Monoclinic Cd3CuO4 from first principles

Cd3CuO4 was built from Cd3HgO4 (C2/m; itself made from CdO by substitution) by replacing Hg by Cu.

The geometry is from PBE (420 eV cutoff) under symmetry constraints. Single-point runs followed with r2SCAN. Values from the machine-learned potential MACE-MPA-0 follow a separate relaxation.

Computing times, on virtual CPUs of a shared Intel Xeon (Granite Rapids) server
Method | k-points | One run
PBE | 12×12×7 | 1.8 min on 8 CPUs
r2SCAN | 12×12×7 | 2.3 min on 6 CPUs
HSE06 | 7×7×4 | 3.2 min on 8 CPUs
MACE-MPA-0 | n/a | under 1 s on 1 CPU
One run is the wall time to compute the 8-atom cell from scratch, at fixed geometry with those k-points, plus any analysis of its bands, orbitals and charges, which differs between methods.

A machine-learned potential finds that this structure, once disturbed, distorts and gains at least 35 meV per atom. The density of states is a broadened average over interpolated bands, and can be 20% or more from the value at the Fermi level itself. PBE often misses the gap of magnetic compounds like this one. Bulk Cd3CuO4 was computed with parallel spins. At its relaxed geometry under PBE, the lower of two antiparallel starts ends within 15 meV per magnetic atom, so the true order is left open.

Property | Method and value
Formation energy (eV/atom) | PBE gives −0.781, MACE-MPA-0 gives −0.940
Spin moment per atom (μB) | PBE gives 0.13, r2SCAN gives 0.13
Volume per atom (Å³) | PBE gives 12.72, MACE-MPA-0 gives 12.79
Density of states at E_F (states/eV per atom) | PBE gives 0.25, r2SCAN gives 0.08

It has no band gap in PBE, and the states at the Fermi level are mainly Cu d and O p.

At 0 K, MACE-MPA-0 finds it unstable, with imaginary vibration at the zone centre (down to 125i cm⁻¹).

The crystal is monoclinic (C2/m). Its primitive cell in extended XYZ format, in Å:
8
Lattice="5.4691 -1.6739 -0.0525 5.4691 1.6739 -0.0525 -1.0485 0 5.5674" pbc="T T T"
O 3.494 0 3.481
O 9.489 0 0.863
O 6.396 0 1.981
O 0.401 0 4.6
Cd 2.464 0 1.397
Cd 7.426 0 4.066
Cd 5.469 0 -0.053
Cu -0.524 0 2.784